Relaxed structures: Hf2Zr3TaN6

In Hf2Zr3TaN6, every Ta atom was replaced by V or Nb. Each began in the structure of Hf2Zr3TaN6, and the atoms and the lattice relaxed within its symmetry.

Hf2Zr3TaN6 (P3m1), relaxed in PBE (Quantum ESPRESSO):
{"group": "P3m1", "cell": {"a": 3.139, "c": 16.49}, "sites": [["Hf", "1a", 0, 0, 0.9165], ["Hf", "1c", "2/3", "1/3", 0.0828], ["N", "1b", "1/3", "2/3", 0.1646], ["N", "1b", "1/3", "2/3", 0.3333], ["N", "1b", "1/3", "2/3", 0.5047], ["N", "1b", "1/3", "2/3", 0.663], ["N", "1b", "1/3", "2/3", 0.8348], ["N", "1b", "1/3", "2/3", 0.9995], ["Ta", "1a", 0, 0, 0.5837], ["Zr", "1a", 0, 0, 0.2497], ["Zr", "1c", "2/3", "1/3", 0.4158], ["Zr", "1c", "2/3", "1/3", 0.7515]]}

Hf2Zr3TaN6 (P3m1), relaxed in SCAN (VASP):
{"group": "P3m1", "cell": {"a": 3.117, "c": 16.413}, "sites": [["Hf", "1a", 0, 0, 0.917], ["Hf", "1c", "2/3", "1/3", 0.0821], ["N", "1b", "1/3", "2/3", 0.1632], ["N", "1b", "1/3", "2/3", 0.3327], ["N", "1b", "1/3", "2/3", 0.5049], ["N", "1b", "1/3", "2/3", 0.6634], ["N", "1b", "1/3", "2/3", 0.8362], ["N", "1b", "1/3", "2/3", 0.9995], ["Ta", "1a", 0, 0, 0.5839], ["Zr", "1a", 0, 0, 0.249], ["Zr", "1c", "2/3", "1/3", 0.4158], ["Zr", "1c", "2/3", "1/3", 0.7521]]}

Hf2Zr3VN6 (P3m1), relaxed in SCAN (VASP):
{"group": "P3m1", "cell": {"a": 3.099, "c": 16.218}, "sites": [["Hf", "1a", 0, 0, 0.9143], ["Hf", "1c", "2/3", "1/3", 0.0822], ["N", "1b", "1/3", "2/3", 0.1646], ["N", "1b", "1/3", "2/3", 0.3359], ["N", "1b", "1/3", "2/3", 0.509], ["N", "1b", "1/3", "2/3", 0.6591], ["N", "1b", "1/3", "2/3", 0.8331], ["N", "1b", "1/3", "2/3", 0.9985], ["V", "1a", 0, 0, 0.5836], ["Zr", "1a", 0, 0, 0.2518], ["Zr", "1c", "2/3", "1/3", 0.4214], ["Zr", "1c", "2/3", "1/3", 0.7465]]}

Hf2Zr3NbN6 (P3m1), relaxed in PBE (Quantum ESPRESSO):
{"group": "P3m1", "cell": {"a": 3.142, "c": 16.479}, "sites": [["Hf", "1a", 0, 0, 0.9164], ["Hf", "1c", "2/3", "1/3", 0.0828], ["N", "1b", "1/3", "2/3", 0.1647], ["N", "1b", "1/3", "2/3", 0.333], ["N", "1b", "1/3", "2/3", 0.5039], ["N", "1b", "1/3", "2/3", 0.6637], ["N", "1b", "1/3", "2/3", 0.835], ["N", "1b", "1/3", "2/3", 0.9996], ["Nb", "1a", 0, 0, 0.5837], ["Zr", "1a", 0, 0, 0.2499], ["Zr", "1c", "2/3", "1/3", 0.416], ["Zr", "1c", "2/3", "1/3", 0.7512]]}

Hf2Zr3NbN6 (P3m1), relaxed in SCAN (VASP):
{"group": "P3m1", "cell": {"a": 3.122, "c": 16.41}, "sites": [["Hf", "1a", 0, 0, 0.917], ["Hf", "1c", "2/3", "1/3", 0.0821], ["N", "1b", "1/3", "2/3", 0.1632], ["N", "1b", "1/3", "2/3", 0.3322], ["N", "1b", "1/3", "2/3", 0.5038], ["N", "1b", "1/3", "2/3", 0.6644], ["N", "1b", "1/3", "2/3", 0.8366], ["N", "1b", "1/3", "2/3", 0.9996], ["Nb", "1a", 0, 0, 0.584], ["Zr", "1a", 0, 0, 0.249], ["Zr", "1c", "2/3", "1/3", 0.4157], ["Zr", "1c", "2/3", "1/3", 0.7522]]}
